Relaxed structures: Al2BP3

In Al2BP3, every B atom was replaced by Ga or In. Each began in the structure of Al2BP3, and the atoms and the lattice relaxed within its symmetry.

Al2BP3 (P3m1), relaxed in MS-B86bl (VASP):
{"group": "P3m1", "cell": {"a": 3.67, "c": 9.172}, "sites": [["Al", "1a", 0, 0, 0.987], ["Al", "1c", "2/3", "1/3", 0.3444], ["B", "1b", "1/3", "2/3", 0.66], ["P", "1a", 0, 0, 0.7273], ["P", "1b", "1/3", "2/3", 0.4444], ["P", "1c", "2/3", "1/3", 0.0869]]}

Al2BP3 (P3m1), relaxed in PBEsol+D3 (SIESTA):
{"group": "P3m1", "cell": {"a": 3.632, "c": 9.14}, "sites": [["Al", "1a", 0, 0, 0.9856], ["Al", "1c", "2/3", "1/3", 0.3432], ["B", "1b", "1/3", "2/3", 0.6616], ["P", "1a", 0, 0, 0.727], ["P", "1b", "1/3", "2/3", 0.4453], ["P", "1c", "2/3", "1/3", 0.0874]]}

Al2GaP3 (P3m1), relaxed in MS-B86bl (VASP):
{"group": "P3m1", "cell": {"a": 3.885, "c": 9.536}, "sites": [["Al", "1a", 0, 0, 0.0002], ["Al", "1c", "2/3", "1/3", 0.334], ["Ga", "1b", "1/3", "2/3", 0.6653], ["P", "1a", 0, 0, 0.7502], ["P", "1b", "1/3", "2/3", 0.4164], ["P", "1c", "2/3", "1/3", 0.0839]]}

Al2InP3 (P3m1), relaxed in MS-B86bl (VASP):
{"group": "P3m1", "cell": {"a": 3.991, "c": 9.798}, "sites": [["Al", "1a", 0, 0, 0.0067], ["Al", "1c", "2/3", "1/3", 0.3269], ["In", "1b", "1/3", "2/3", 0.6652], ["P", "1a", 0, 0, 0.7652], ["P", "1b", "1/3", "2/3", 0.4029], ["P", "1c", "2/3", "1/3", 0.0832]]}

Al2InP3 (P3m1), relaxed in PBEsol+D3 (SIESTA):
{"group": "P3m1", "cell": {"a": 3.953, "c": 9.704}, "sites": [["Al", "1a", 0, 0, 0.0071], ["Al", "1c", "2/3", "1/3", 0.3273], ["In", "1b", "1/3", "2/3", 0.6644], ["P", "1a", 0, 0, 0.7651], ["P", "1b", "1/3", "2/3", 0.403], ["P", "1c", "2/3", "1/3", 0.083]]}
